Relaxed structures: In5GaP6

A uniaxial stress strained In5GaP6 along [010]. Positive strain is tensile. Indices refer to the conventional cell of the ordered crystal (Pm). On the cubic axes of the simpler crystal in which Ga and In aren't told apart, [010] is of the type <110>. The atoms and the rest of the lattice relaxed, so that the only stress is the imposed one.

In5GaP6 (Pm), -1.5% uniaxial strain along [010], relaxed in LDA (VASP):
{"group": "Pm", "cell": {"a": 7.096, "b": 4.01, "c": 10.01, "beta": 90.46}, "sites": [["Ga", "1b", 0.8323, 0.5, 0.3336], ["In", "1a", 0.332, 0, 0.3333], ["In", "1a", 0.6687, 0, 0.6598], ["In", "1a", 0.9961, 0, 0.0079], ["In", "1b", 0.162, 0.5, 0.6684], ["In", "1b", 0.5027, 0.5, 0.0005], ["P", "1a", 0.3328, 0, 0.5838], ["P", "1a", 0.67, 0, 0.9109], ["P", "1a", 0.9857, 0, 0.2601], ["P", "1b", 0.1662, 0.5, 0.9205], ["P", "1b", 0.5163, 0.5, 0.2529], ["P", "1b", 0.8352, 0.5, 0.5684]]}

In5GaP6 (Pm), -3% uniaxial strain along [010], relaxed in LDA (VASP):
{"group": "Pm", "cell": {"a": 7.134, "b": 3.949, "c": 10.039, "beta": 90.84}, "sites": [["Ga", "1b", 0.8321, 0.5, 0.3338], ["In", "1a", 0.3313, 0, 0.3337], ["In", "1a", 0.6676, 0, 0.6602], ["In", "1a", 0.995, 0, 0.0083], ["In", "1b", 0.1608, 0.5, 0.6689], ["In", "1b", 0.5018, 0.5, 0.0012], ["P", "1a", 0.3336, 0, 0.5833], ["P", "1a", 0.6708, 0, 0.9104], ["P", "1a", 0.9866, 0, 0.2596], ["P", "1b", 0.1672, 0.5, 0.9201], ["P", "1b", 0.5174, 0.5, 0.2526], ["P", "1b", 0.8359, 0.5, 0.5679]]}

In5GaP6 (Pm), -4.5% uniaxial strain along [010], relaxed in LDA (VASP):
{"group": "Pm", "cell": {"a": 7.17, "b": 3.888, "c": 10.068, "beta": 91.21}, "sites": [["Ga", "1b", 0.8317, 0.5, 0.3341], ["In", "1a", 0.3306, 0, 0.3342], ["In", "1a", 0.6665, 0, 0.6607], ["In", "1a", 0.994, 0, 0.0087], ["In", "1b", 0.1596, 0.5, 0.6693], ["In", "1b", 0.5008, 0.5, 0.0018], ["P", "1a", 0.3345, 0, 0.5828], ["P", "1a", 0.6716, 0, 0.9099], ["P", "1a", 0.9874, 0, 0.2592], ["P", "1b", 0.1681, 0.5, 0.9197], ["P", "1b", 0.5183, 0.5, 0.2523], ["P", "1b", 0.8367, 0.5, 0.5673]]}

In5GaP6 (Pm), -4.5% uniaxial strain along [010], other dimensions held, relaxed in LDA (VASP):
{"group": "Pm", "cell": {"a": 7.058, "b": 3.888, "c": 9.982, "beta": 90.06}, "sites": [["Ga", "1b", 0.8321, 0.5, 0.3339], ["In", "1a", 0.3305, 0, 0.334], ["In", "1a", 0.6658, 0, 0.6605], ["In", "1a", 0.9941, 0, 0.0091], ["In", "1b", 0.1584, 0.5, 0.6698], ["In", "1b", 0.5013, 0.5, 0.002], ["P", "1a", 0.3336, 0, 0.5827], ["P", "1a", 0.6724, 0, 0.9096], ["P", "1a", 0.9877, 0, 0.2594], ["P", "1b", 0.1686, 0.5, 0.9198], ["P", "1b", 0.5191, 0.5, 0.2522], ["P", "1b", 0.8364, 0.5, 0.5669]]}
